Relaxed structures: YAg6Al4

One point defect at a time was put into YAg6Al4: Al vacancy (10-fold site); Ag interstitial; H interstitial. The perfect cell has 33 atoms. Its lattice was held, and the atoms relaxed.

YAg6Al4 (P-6m2), relaxed in r2SCAN:
{"group": "P-6m2", "cell": {"a": 7.39, "c": 4.221}, "sites": [["Ag", "3j", 0.5353, 0.0705, 0], ["Ag", "3k", 0.2015, 0.4029, 0.5], ["Al", "1c", "1/3", "2/3", 0], ["Al", "3k", 0.3977, 0.1989, 0.5], ["Y", "1a", 0, 0, 0]]}

YAg6Al4 (P-6m2), relaxed in PBEsol:
{"group": "P-6m2", "cell": {"a": 7.364, "c": 4.157}, "sites": [["Ag", "3j", 0.5357, 0.0714, 0], ["Ag", "3k", 0.2017, 0.4035, 0.5], ["Al", "1c", "1/3", "2/3", 0], ["Al", "3k", 0.3931, 0.1966, 0.5], ["Y", "1a", 0, 0, 0]]}

A neutral Al vacancy (10-fold site) in YAg6Al4 (P-6m2), 33-atom cell, relaxed in r2SCAN:
32
Lattice="3.6948 -6.3996 -4.2212 -7.3896 0 -4.2212 3.6948 6.3996 -4.2212" pbc="T T T"
Y 0.036 -0.032 -12.53
Ag 2.243 2.931 -8.473
Ag -2.168 3.062 -8.483
Ag -1.417 -3.408 -8.412
Y 0.034 -0.02 -8.442
Ag 3.725 0.398 -8.407
Ag 2.275 -1.363 -6.376
Ag -2.221 -1.281 -6.402
Al -2.18 1.302 -6.409
Ag 0.082 2.593 -6.373
Al -1.412 -5.125 -6.332
Ag 3.115 -4.21 -6.266
Ag -3.696 -3.835 -6.262
Al 0.038 -2.614 -6.332
Ag 5.185 -1.367 -6.29
Ag -5.176 -1.278 -6.332
Al 5.172 1.237 -6.255
Al 2.275 1.264 -6.338
Al -5.439 1.359 -6.334
Al -3.652 3.797 -6.325
Al 3.493 4.031 -6.33
Ag -1.377 5.111 -6.288
Y 0.045 -0.015 -4.355
Al 3.654 -2.302 -4.266
Ag -3.753 0.535 -4.333
Ag -2.177 2.974 -4.256
Al -3.568 -2.014 -4.176
Ag 3.654 0.347 -4.181
Ag 2.364 2.902 -4.221
Al 0.159 4.175 -4.221
Ag 1.355 -3.417 -4.109
Ag -2.186 -0.592 -2.176

A neutral Al vacancy (10-fold site) in YAg6Al4 (P-6m2), 33-atom cell, relaxed in PBEsol:
32
Lattice="3.6819 -6.3772 -4.1567 -7.3637 0 -4.1567 3.6819 6.3772 -4.1567" pbc="T T T"
Y 0.017 -0.031 -12.315
Ag 2.231 2.911 -8.352
Ag -2.153 3.096 -8.366
Ag -1.405 -3.388 -8.275
Y 0.069 -0.04 -8.313
Ag 3.741 0.395 -8.257
Al -2.136 1.285 -6.361
Ag 2.287 -1.365 -6.299
Ag -2.199 -1.291 -6.332
Ag 0.097 2.581 -6.297
Al -1.385 -5.135 -6.244
Al 0.073 -2.61 -6.226
Ag 5.177 -1.374 -6.173
Ag -5.168 -1.268 -6.235
Al 2.263 1.242 -6.245
Al -5.518 1.367 -6.234
Al -3.626 3.797 -6.225
Al 3.421 4.095 -6.236
Ag -1.356 5.079 -6.171
Ag 2.994 -4.241 -6.137
Ag -3.663 -3.828 -6.138
Al 5.184 1.207 -6.109
Y 0.035 0 -4.312
Ag -3.752 0.559 -4.337
Al 3.623 -2.338 -4.21
Ag -2.154 2.939 -4.213
Ag 2.391 2.871 -4.157
Al 0.191 4.141 -4.157
Al -3.528 -1.968 -4.103
Ag 3.606 0.317 -4.104
Ag 1.322 -3.408 -3.976
Ag -2.194 -0.472 -2.177

A neutral Ag interstitial in YAg6Al4 (P-6m2), 33-atom cell, relaxed in r2SCAN:
34
Lattice="3.6948 -6.3996 -4.2212 -7.3896 0 -4.2212 3.6948 6.3996 -4.2212" pbc="T T T"
Ag -1.554 -3.495 -8.47
Ag 2.207 2.952 -8.468
Y 0.003 0.002 -8.442
Ag 3.66 0.435 -8.417
Ag -2.228 3.008 -8.438
Y -3.498 6.09 -8.396
Al -0.103 -2.552 -6.518
Ag 2.256 -1.246 -6.538
Al 1.399 -5.129 -6.38
Ag 3.692 -3.797 -6.404
Ag -2.271 -1.247 -6.37
Al -2.242 1.31 -6.405
Ag -0.013 2.599 -6.433
Al -1.465 -5.153 -6.333
Ag -5.137 -1.304 -6.26
Ag 5.174 -1.343 -6.294
Al -5.234 1.245 -6.332
Al 2.194 1.308 -6.331
Al -3.681 3.803 -6.259
Al 3.647 3.776 -6.284
Ag 1.471 5.116 -6.332
Ag -1.451 5.089 -6.231
Ag -3.646 -3.823 -6.125
Al 5.128 1.187 -6.145
Ag 1.009 -2.182 -4.315
Y -0.17 0.325 -4.268
Ag -3.7 0.496 -4.277
Al 0.078 4.215 -4.257
Al 3.659 -2.154 -4.221
Al -3.701 -2.04 -4.186
Ag 3.586 0.402 -4.193
Ag 2.274 2.947 -4.166
Ag -2.204 2.966 -4.226
Ag 2.31 -4.434 -4.128

A neutral Ag interstitial in YAg6Al4 (P-6m2), 33-atom cell, relaxed in PBEsol:
34
Lattice="3.6819 -6.3772 -4.1567 -7.3637 0 -4.1567 3.6819 6.3772 -4.1567" pbc="T T T"
Ag -1.562 -3.494 -8.347
Y 0.019 0.011 -8.313
Ag 3.654 0.445 -8.284
Ag 2.212 2.942 -8.343
Ag -2.221 3.021 -8.3
Y -3.502 6.072 -8.262
Ag 2.251 -1.243 -6.456
Al -0.102 -2.523 -6.449
Al 1.403 -5.116 -6.284
Ag 3.669 -3.779 -6.314
Ag -2.265 -1.244 -6.284
Al -2.214 1.296 -6.323
Ag -0.01 2.595 -6.336
Al -1.483 -5.148 -6.239
Ag -5.12 -1.31 -6.156
Ag 5.154 -1.339 -6.186
Al -5.264 1.212 -6.235
Al 2.164 1.29 -6.231
Al 3.635 3.773 -6.186
Ag 1.478 5.105 -6.235
Al -3.667 3.812 -6.147
Ag -1.44 5.071 -6.134
Ag -3.633 -3.806 -6.014
Al 5.128 1.173 -6.021
Ag 1.005 -2.179 -4.262
Al 3.633 -2.154 -4.157
Y -0.175 0.308 -4.208
Ag -3.692 0.511 -4.224
Ag -2.176 2.943 -4.17
Al 0.1 4.21 -4.197
Ag 2.297 -4.417 -4.051
Al -3.667 -2.018 -4.116
Ag 3.557 0.394 -4.123
Ag 2.279 2.924 -4.089

A neutral H interstitial in YAg6Al4 (P-6m2), 33-atom cell, relaxed in r2SCAN:
34
Lattice="3.6948 -6.3996 -4.2212 -7.3896 0 -4.2212 3.6948 6.3996 -4.2212" pbc="T T T"
Ag -1.38 -3.403 -8.464
Al -3.598 -2.121 -8.468
Y 0.045 0.005 -8.467
Ag 3.712 0.455 -8.471
Ag -2.205 3.003 -8.48
Y -3.676 -6.35 -8.437
Al -1.475 -5.108 -6.361
Al 1.522 -5.14 -6.388
Ag -3.681 -3.794 -6.362
Ag 3.716 -3.802 -6.355
Al 0.055 -2.544 -6.369
Ag -2.174 -1.289 -6.355
Ag 5.202 -1.274 -6.381
Al -2.175 1.281 -6.375
Al 2.219 1.275 -6.356
Ag 0.023 2.586 -6.355
Al -3.641 3.876 -6.356
Ag -1.411 5.13 -6.359
Ag 2.284 -1.275 -6.348
Al -5.147 1.332 -6.338
Al 5.204 1.282 -6.337
Al 3.71 3.85 -6.316
Ag 1.511 5.111 -6.336
Ag -5.06 -1.22 -6.246
Ag 1.55 -3.514 -4.304
Ag -2.19 2.969 -4.256
Ag -1.413 -3.434 -4.25
Al -3.626 -2.135 -4.223
Y 0.021 0.008 -4.241
Ag -3.658 0.463 -4.24
Ag 3.704 0.461 -4.235
Ag 2.251 2.981 -4.23
Al 0.022 4.28 -4.248
H 1.059 -1.778 -3.369

A neutral H interstitial in YAg6Al4 (P-6m2), 33-atom cell, relaxed in PBEsol:
34
Lattice="3.6819 -6.3772 -4.1567 -7.3637 0 -4.1567 3.6819 6.3772 -4.1567" pbc="T T T"
Y -3.666 -6.335 -8.311
Ag -1.383 -3.387 -8.333
Al -3.61 -2.108 -8.334
Y 0.043 0.011 -8.335
Ag 3.695 0.452 -8.341
Ag -2.197 2.985 -8.342
Al -1.496 -5.1 -6.261
Al 1.54 -5.146 -6.293
Ag -3.671 -3.777 -6.263
Al 0.052 -2.502 -6.269
Ag -2.177 -1.285 -6.261
Ag 2.276 -1.267 -6.261
Ag 5.176 -1.274 -6.275
Al -2.146 1.261 -6.271
Al 2.188 1.262 -6.255
Ag 0.021 2.579 -6.256
Al -3.63 3.893 -6.256
Ag -1.404 5.113 -6.263
Ag 3.694 -3.785 -6.248
Al -5.161 1.316 -6.24
Al 5.21 1.261 -6.238
Al 3.711 3.858 -6.218
Ag 1.509 5.081 -6.238
Ag -5.052 -1.216 -6.145
Ag 1.526 -3.513 -4.24
Ag -1.394 -3.416 -4.181
Al -3.611 -2.129 -4.157
Y 0.024 0.009 -4.176
Ag -3.652 0.469 -4.175
Ag 3.691 0.47 -4.167
Ag -2.194 2.957 -4.187
Ag 2.252 2.971 -4.162
Al 0.023 4.258 -4.182
H 1.142 -1.772 -3.382
